Crystal record: Ru2NiCuAl2 (P4mm)

The starting structure is that of RuAl (Pm-3m), with 1/3 of the Ru replaced by Ni and 1/3 of the Al replaced by Cu in one ordered arrangement.

VASP relaxed the cell in r2SCAN, with PBE PAW potentials (Al, Ni, Cu, Ru_pv), a 500 eV cutoff, Gaussian smearing of 0.1 eV. A copy was also relaxed with PBEsol (VASP) and the machine-learned potential MACE-MPA-0.

Computing times, on virtual CPUs of a shared Intel Xeon server
Method | k-points | One run
r2SCAN (VASP) | 10×10×2 | 5.7 min on 16 CPUs
PBEsol (VASP) | 10×10×2 | 2.1 min on 4 CPUs
MACE-MPA-0 | n/a | under 1 s on 1 CPU
One run is the wall time to compute the 12-atom cell from scratch, at fixed geometry with those k-points, plus any analysis of its bands, orbitals and charges, which differs between methods.

A machine-learned potential finds that this structure, once disturbed, distorts and gains at least 6 meV per atom. The properties listed below are for a state with no moment on Ni. The density of states is a broadened average over interpolated bands, and can be 20% or more from the value at the Fermi level itself. The k-mesh alone can make changes of about 3% in the density of states, so its trend here is hardly resolved.

Property | r2SCAN | PBEsol | MACE-MPA-0
Formation energy (eV/atom) | n/a | −0.312 | −0.336
Volume per atom (Å³) | 12.58 | 12.49 | 12.91
Bulk modulus (GPa) | n/a | n/a | 185
Density of states within 0.4 eV of E_F (states/eV per atom) | 0.82 | 0.85 | n/a

It has no band gap in r2SCAN, and the states at the Fermi level are mainly Ru d.

At 0 K, MACE-MPA-0 finds it unstable, with imaginary vibration in a supercell of 48 atoms (down to 41i cm⁻¹).

data_Ru2NiCuAl2
_symmetry_space_group_name_H-M 'P4mm'
_symmetry_Int_Tables_number 99
_cell_length_a 2.959
_cell_length_b 2.959
_cell_length_c 17.248
_cell_angle_alpha 90
_cell_angle_beta 90
_cell_angle_gamma 90
loop_
_atom_site_label
_atom_site_fract_x
_atom_site_fract_y
_atom_site_fract_z
Al1 0 0 0.0043
Al2 0 0 0.1688
Al3 0 0 0.3372
Al4 0 0 0.6628
Ni1 0.5 0.5 0.0864
Ni2 0.5 0.5 0.4159
Cu1 0 0 0.4915
Cu2 0 0 0.8345
Ru1 0.5 0.5 0.2513
Ru2 0.5 0.5 0.5776
Ru3 0.5 0.5 0.7485
Ru4 0.5 0.5 0.9212